Hexagonal YMg2 from first principles

YMg2 was modelled from CaSi2 (R-3m) by replacing Si by Ga, then relaxing it anew from a structure of space group P6/mmm, then replacing Ca by Y, then replacing Ga by Mg.

VASP relaxed the cell in PBEsol, with PBE PAW potentials (Mg, Y_sv), a 500 eV cutoff, Gaussian smearing of 0.1 eV. A copy was also relaxed with the machine-learned potential PET-MAD-S 1.6.

Computing times, on virtual CPUs of a shared server
Method | k-points | One run
PBEsol (VASP) | 10×10×9 | 35 s on 1 CPU
revTPSS (VASP) | 10×10×9 | 2.6 min on 1 CPU
PET-MAD-S 1.6 | n/a | under 1 s on 1 CPU
One run is the wall time to compute the 3-atom cell from scratch, at fixed geometry with those k-points, plus any analysis of its bands, orbitals and charges, which differs between methods.

The cell's proportions changed by 55% as it relaxed. The density of states is a broadened average over interpolated bands, and can be 20% or more from the value at the Fermi level itself. The Fermi velocity is from interpolated bands, which at times puts it 10 to 20% too low.

Property | PBEsol | PET-MAD-S 1.6
Formation energy (eV/atom) | −0.076 | −0.074
Volume per atom (Å³) | 25.34 | 26.47
Bulk modulus (GPa) | n/a | 34
Density of states at E_F (states/eV per atom) | 0.70 | n/a
Highest phonon at Γ (cm⁻¹) | 256 | 246
Mean Fermi velocity (10⁵ m/s) | 4.6 | n/a

It has no band gap in PBEsol, and the states at the Fermi level are mainly Y d.

At 0 K, PBEsol finds no imaginary vibration at the zone centre.

The crystal is hexagonal (P6/mmm). Its primitive cell in POSCAR format:
YMg2
1.0
5.1948 0 0
-2.5974 4.4988 0
0 0 3.2535
Mg Y
2 1
Direct
0.3333 0.6667 0.5
0.6667 0.3333 0.5
0 0 0